Relaxed structures: MgCd3Se2Te2

In MgCd3Se2Te2, every Mg atom was replaced by Be or Hg. Each began in the structure of MgCd3Se2Te2, and the atoms and the lattice relaxed within its symmetry.

MgCd3Se2Te2 (Cmm2), relaxed in LDA (Quantum ESPRESSO):
{"group": "Cmm2", "cell": {"a": 8.757, "b": 8.788, "c": 6.174}, "sites": [["Cd", "2a", 0, 0, 0.4908], ["Cd", "4c", 0.25, 0.25, 0.018], ["Mg", "2b", 0, 0.5, 0.4686], ["Se", "4e", 0, 0.2502, 0.2544], ["Te", "4d", 0.2432, 0.5, 0.7479]]}

BeCd3Se2Te2 (Cmm2), relaxed in LDA (Quantum ESPRESSO):
{"group": "Cmm2", "cell": {"a": 8.422, "b": 8.556, "c": 5.968}, "sites": [["Be", "2b", 0, 0.5, 0.5257], ["Cd", "2a", 0, 0, 0.5093], ["Cd", "4c", 0.25, 0.25, 0.9793], ["Se", "4d", 0.2254, 0.5, 0.7274], ["Te", "4e", 0, 0.2746, 0.2757]]}

HgCd3Se2Te2 (Cmm2), relaxed in LDA (Quantum ESPRESSO):
{"group": "Cmm2", "cell": {"a": 8.817, "b": 8.82, "c": 6.227}, "sites": [["Cd", "2a", 0, 0, 0.4729], ["Cd", "4c", 0.25, 0.25, 0.0183], ["Hg", "2b", 0, 0.5, 0.4925], ["Se", "4e", 0, 0.2514, 0.2482], ["Te", "4d", 0.2452, 0, 0.7508]]}
